Computed properties of Zr3TaSi4Te4 (I4mm)

Zr3TaSi4Te4 was built from TaSiTe (P4/nmm) by replacing 75% of the Ta by Zr in an ordered pattern.

How was it computed?
Structure relaxed by r2SCAN+D3(BJ) in our DFT code. Relaxed separately: rVV10 (our DFT code) and SCAN+rVV10 (VASP).

Computing times, on virtual CPUs of a shared AMD EPYC server
Method | k-points | One run
r2SCAN+D3(BJ) (our DFT code) | 6×6×6 | 1.7 min on 1 CPU
rVV10 (our DFT code) | 6×6×6 | 73 s on 1 CPU
SCAN+rVV10 (VASP) | 6×6×6 | not given
r2SCAN+rVV10 (our DFT code) | 6×6×6 | 75 s on 1 CPU
One run is the wall time to compute the 12-atom cell from scratch, at fixed geometry with those k-points, plus any analysis of its bands, orbitals and charges, which differs between methods.

SCAN+rVV10 is the meta-GGA SCAN with nonlocal correlation for dispersion forces. The density of states is a broadened average over interpolated bands, and can be 20% or more from the value at the Fermi level itself.

Where are the atoms?
The crystal is tetragonal (I4mm). Its primitive cell in POSCAR format:
Zr3TaSi4Te4
1.0
-3.6278 3.6278 0
-3.6278 -3.6278 0
3.6278 0 10.0166
Si Te Zr Ta
4 4 3 1
Direct
0.9999 0.9965 0.9963
0.4965 0.4999 0.9963
0.9999 0.4999 0.9963
0.4965 0.9965 0.9963
0.0783 0.0783 0.6566
0.5783 0.5783 0.6566
0.4239 0.9239 0.3479
0.924 0.424 0.348
0.8542 0.8542 0.2084
0.3542 0.3542 0.2084
0.6441 0.1441 0.7881
0.1504 0.6504 0.8008

What does the calculation predict?
Property | r2SCAN+D3(BJ) | rVV10 | SCAN+rVV10
Formation energy (eV/atom) | −0.801 | −0.609 | −0.721
Volume per atom (Å³) | 21.97 | 22.92 | 22.21
Bulk modulus (GPa) | n/a | 53 | n/a
Density of states within 0.4 eV of E_F (states/eV per atom) | 0.27 | 0.30 | 0.28
Shear modulus (GPa) | n/a | 36 | n/a

It has no band gap in r2SCAN+D3(BJ), and the states at the Fermi level are mainly Zr d and Ta d.

What is known of its stability?
At 0 K, r2SCAN+D3(BJ) finds no imaginary vibration at the zone centre.